Monoclinic Na4Cr3NiO8 from first principles

The starting structure is that of Li4Cr3CoO8 (P2/m), with Co replaced by Ni, and Li replaced by Na.

Method
VASP relaxed the atoms and the lattice in PBE+U, with PBE PAW potentials (O, Na_pv, Cr_pv, Ni_pv), a 520 eV cutoff, Gaussian smearing of 0.05 eV, U = 3.7 eV on Cr d, U = 6.2 eV on Ni d and 5×4×4 k-points along the computed cell's own vectors. r2SCAN was run once at that geometry, with no U, from the same starting spins. Its potential for Cr has the 3p shell in the core. The spins are collinear and spin–orbit coupling is left out, so no moment has an orbital part. An atom's moment is the part within a sphere round it, so the atoms' moments needn't add up to the cell's. In a test, such moments on V to Ni lay typically 0.2 to 0.4 μB from measured ordered moments. In a test, a search of spin orders like the one below ended with antiparallel spins for three in four known antiferromagnets, and with parallel ones for seven in eight ferromagnets.

Computing times, on virtual CPUs of a shared Intel Xeon server
Method | k-points | Work | Runs | Total CPU time
PBE+U (VASP) | 5×4×4 | 1 cell of 16 atoms, relaxed | 24 | 10 h
r2SCAN (VASP) | 5×4×4 | 1 cell of 16 atoms, fixed geometry | 1 | 42 min
A total includes any relaxation, mostly from another method's geometry, and further runs for band edges, spin states, other properties or references, whose cells and meshes can differ.

The PBE+U formation energy is against the pure elements, each relaxed by the same method but with no U on Cr or Ni. It includes the fitted corrections of Wang et al. (2021) that the Materials Project uses: −0.687 eV for each O, −1.999 eV for each Cr and −2.541 eV for each Ni. In a test on known compounds, such values lay typically 0.05 eV per atom from measured enthalpies, and over 0.18 in one case of ten. It doesn't show whether the crystal is stable against other compounds.

Structure
The crystal is monoclinic, P2/m (No. 10), with a = 5.245 Å, b = 6.068 Å, c = 5.642 Å, β = 108.2°. These and the sites are of the conventional cell, and the computed one has 16 atoms.

Element | Site | Position | Spin moment in PBE+U (μB) | Spin moment in r2SCAN (μB)
O | 4o | 0.2314, 0.2676, 0.6965 | −0.02 | 0.01
O | 2m | 0.2756, 0, 0.2982 | −0.01 | 0.02
O | 2n | 0.2619, 1/2, 0.3018 | −0.03 | 0.00
Na | 2i | 0, 0.2463, 0 | 0.00 | 0.00
Na | 1d | 1/2, 0, 0 | 0.00 | 0.00
Na | 1e | 1/2, 1/2, 0 | 0.00 | 0.00
Cr | 1f | 0, 1/2, 1/2 | 2.27 | 2.42
Cr | 2l | 1/2, 0.2496, 1/2 | 2.96 | 2.85
Ni | 1c | 0, 0, 1/2 | 1.76 | 1.56

Results
Net spin moment of the 16-atom cell: PBE+U gives 10.00 μB, r2SCAN gives 10.00 μB
Formation energy: PBE+U gives −2.041 eV/atom
Volume: PBE+U gives 10.66 Å³ per atom

In PBE+U the state given has parallel spins, and a gap at the computed k-points. Its spins started with sizes of 4 μB on Cr and 1 μB on Ni. The crystal was first relaxed from a start with parallel spins, and two other patterns of signs were then tried at that geometry. The first state is the one given. The nearest other had antiparallel spins that don't cancel, with a net moment of 2.00 μB for this cell, and lay 10 meV per atom of Cr or Ni above it. So small a difference leaves the true order open. The relaxation kept the symmetry of the atoms and their starting spins. Any distortions of under 0.02 Å were then averaged out.